Crystal record: Ir4Co3Ni3 (P4/mmm)

Ir4Co3Ni3 was built from Rh2Ni3 (I4/mmm) by replacing Rh by Ir, then making a 1 + 1 superlattice of Ni and Co (100) planes ({110} on the underlying cubic axes).

We optimised the atoms and lattice with plane-wave PBEsol in VASP, keeping the symmetry. We then ran r2SCAN (VASP) and MGGAC (VASP) on the result. For comparison we relaxed it with the machine-learned potential PET-OMat-S.

Computing times, on virtual CPUs of a shared Intel Xeon server
Method | k-points | One run
PBEsol (VASP) | 12×12×2 | not given
r2SCAN (VASP) | 12×12×2 | not given
MGGAC (VASP) | 12×12×2 | not given
PET-OMat-S | n/a | under 1 s on 1 CPU
PBEsol+DMFT (w2dynamics) | 16×16×2 | 15 min on 16 CPUs
One run is the wall time to compute the 10-atom cell from scratch, at fixed geometry with those k-points, plus any analysis of its bands, orbitals and charges, which differs between methods. DMFT's k-points and times are for primitive cells, which can have fewer atoms, and one run covers its bands and all the iterations of its loop.

MGGAC is a meta-GGA whose exchange comes from a model hole and depends on the kinetic energy density alone. The density of states is a broadened average over interpolated bands, and can be 20% or more from the value at the Fermi level itself. The spins were started parallel, and another order may lie lower.

The crystal is tetragonal (P4/mmm). Its primitive cell in extended XYZ format, in Å:
10
Lattice="0 2.6122 0 0 0 2.6122 17.4938 0 0" pbc="T T T"
Co 0 0 0
Co 13.955 0 0
Co 3.539 0 0
Ni 8.747 1.306 1.306
Ni 5.177 1.306 1.306
Ni 12.317 1.306 1.306
Ir 10.537 0 0
Ir 1.774 1.306 1.306
Ir 6.957 0 0
Ir 15.72 1.306 1.306

At 0 K, PET-OMat-S finds no imaginary vibration at the zone centre. In PBEsol it is unstable against its elements.

Property | Method and value
Formation energy (eV/atom) | PBEsol gives 0.060, PET-OMat-S gives 0.059
Spin moment per atom (μB) | PBEsol gives 0.46, r2SCAN gives 0.82, MGGAC gives 1.13
Volume per atom (Å³) | PBEsol gives 11.94, PET-OMat-S gives 12.37
Bulk modulus (GPa) | PET-OMat-S gives 200
Density of states within 0.4 eV of E_F (states/eV per atom) | PBEsol gives 1.43, r2SCAN gives 1.21, MGGAC gives 1.01

It has no band gap in PBEsol, and the states at the Fermi level are mainly Co d, Ir d and Ni d. In Quantum ESPRESSO, PBEsol converged to another spin state. With 16×16×3 k-points in place of 12×12×2, PBEsol gives a spin moment per atom of 0.42 μB. Dynamical mean-field theory (PBEsol+DMFT in w2dynamics; U = 7.3 eV and J = 0.88 eV on Co d; U = 8.5 eV and J = 0.93 eV on Ni d) describes the paramagnet at 600 K. Such results depend on U and J. The paramagnet is a Fermi liquid. It has a mass enhancement of 1.6 and no large unscreened d moment.